Tetragonal ZrFe2In from first principles

ZrFe2In was modelled from TiFe2Al (P4/mmm) by replacing Al by In, then replacing Ti by Zr.

Method
PBEsol: plane-wave DFT (VASP), gave the structure
HSE06: hybrid DFT (our DFT code), at the PBEsol geometry
r2SCAN+SOC: meta-GGA DFT (VASP), at the PBEsol geometry

Computing times, on virtual CPUs of a shared AMD EPYC server
Method | k-points | One run
PBEsol (VASP) | 10×10×13 | not given
r2SCAN+SOC (VASP) | 10×10×13 | not given
r2SCAN (our DFT code) | 10×10×13 | 45 s on 1 CPU
MS0 (VASP) | 10×10×13 | not given
HSE06 (our DFT code) | 8×8×11 | 35 s on 8 CPUs
PBEsol+DMFT (w2dynamics) | 18×14×14 | not given
One run is the wall time to compute the 4-atom cell from scratch, at fixed geometry with those k-points, plus any analysis of its bands, orbitals and charges, which differs between methods. DMFT's k-points and times are for primitive cells, which can have fewer atoms, and one run covers its bands and all the iterations of its loop.

The anisotropy is the energy with the spins across an axis, as a mean over such directions, less that with them along it. Here that axis is the crystal's main axis of symmetry. It is the spin-orbit part alone, with no dipolar or shape energy, for a perfectly ordered crystal at 0 K, from the magnetic force theorem on a finer k-mesh than the one listed (in the first method, 15×15×20). In tests on 17 metals, PBEsol gave the measured sign for 16, but came within a factor of two for only 10. HSE06 tends to make a metal's bands too wide and its moments too large, so a GGA is often nearer to measurement. Bulk ZrFe2In was computed with parallel spins. At its relaxed geometry under PBEsol, the lower of two antiparallel starts ends within 15 meV per magnetic atom, so the true order is left open.

Structure
{"space_group": "P4/mmm (No. 123)", "abc_angstrom": [4.276, 4.276, 3.243], "angles": [90, 90, 90], "sites": [["In", "1c", 0.5, 0.5, 0], ["Zr", "1a", 0, 0, 0], ["Fe", "2e", 0, 0.5, 0.5]]}

Stability
At 0 K, PBEsol finds no imaginary vibration at the zone centre.

Properties
Property | Method and value
Formation energy (eV/atom) | PBEsol gives −0.054
Spin moment per atom (μB) | PBEsol gives 0.24, HSE06 gives 0.91, r2SCAN+SOC gives 0.76
Volume per atom (Å³) | PBEsol gives 14.82
Magnetocrystalline anisotropy (positive for an easy axis), in meV/atom | PBEsol gives −0.031

It has no band gap in PBEsol, and the states at the Fermi level are mainly Fe d. It has none in HSE06 either. The machine-learned potential MACE-MPA-0 disagrees on the volume per atom, giving 15.98 Å³. Dynamical mean-field theory (PBEsol+DMFT in w2dynamics; U = 6.6 eV and J = 0.82 eV on Fe d) describes the paramagnet at 600 K. Such results depend on U and J. The paramagnet is a Fermi liquid. It has a mass enhancement of 2.0 and no large unscreened d moment.